B3N2Sb (Fmm2)

B3N2Sb was modelled from B3N2P (Fmm2; itself made from BN by substitution) by replacing P by Sb.

How was it computed?
We optimised the atoms and lattice with plane-wave r2SCAN+D3(BJ) in VASP, keeping the symmetry.

Computing times, on virtual CPUs of a shared AMD EPYC server
Method | k-points | One run
r2SCAN+D3(BJ) (VASP) | 14×14×14 | 4 min on 4 CPUs
r2SCAN+D4 (VASP) | 14×14×14 | 6.1 min on 4 CPUs
HSE06+D3(BJ) (VASP) | 8×8×8 | 56 min on 16 CPUs
One run is the wall time to compute the 6-atom cell from scratch, at fixed geometry with those k-points, plus any analysis of its bands, orbitals and charges, which differs between methods.

An atom moved by 1.0 Å as the cell relaxed, so its bonds may not be those that it was built with. The cell's proportions changed by 52% as it relaxed. A machine-learned potential finds that this structure, once disturbed, distorts and gains at least 382 meV per atom. The density of states is a broadened average over interpolated bands, and can be 20% or more from the value at the Fermi level itself.

What does the calculation predict?
Formation energy (eV/atom): r2SCAN+D3(BJ) gives −0.111
Volume per atom (Å³): r2SCAN+D3(BJ) gives 13.59
Density of states at E_F (states/eV per atom): r2SCAN+D3(BJ) gives 0.15

It has no band gap in r2SCAN+D3(BJ), and the states at the Fermi level are mainly Sb p and B p.

Where are the atoms?
data_B3N2Sb
_symmetry_space_group_name_H-M 'Fmm2'
_symmetry_Int_Tables_number 42
_cell_length_a 2.576
_cell_length_b 6.363
_cell_length_c 19.897
_cell_angle_alpha 90
_cell_angle_beta 90
_cell_angle_gamma 90
loop_
_atom_site_label
_atom_site_fract_x
_atom_site_fract_y
_atom_site_fract_z
B1 0 0 0.012
B2 0 0 0.4049
B3 0 0 0.6201
N1 0 0 0.0848
N2 0 0 0.4763
Sb1 0 0 0.7352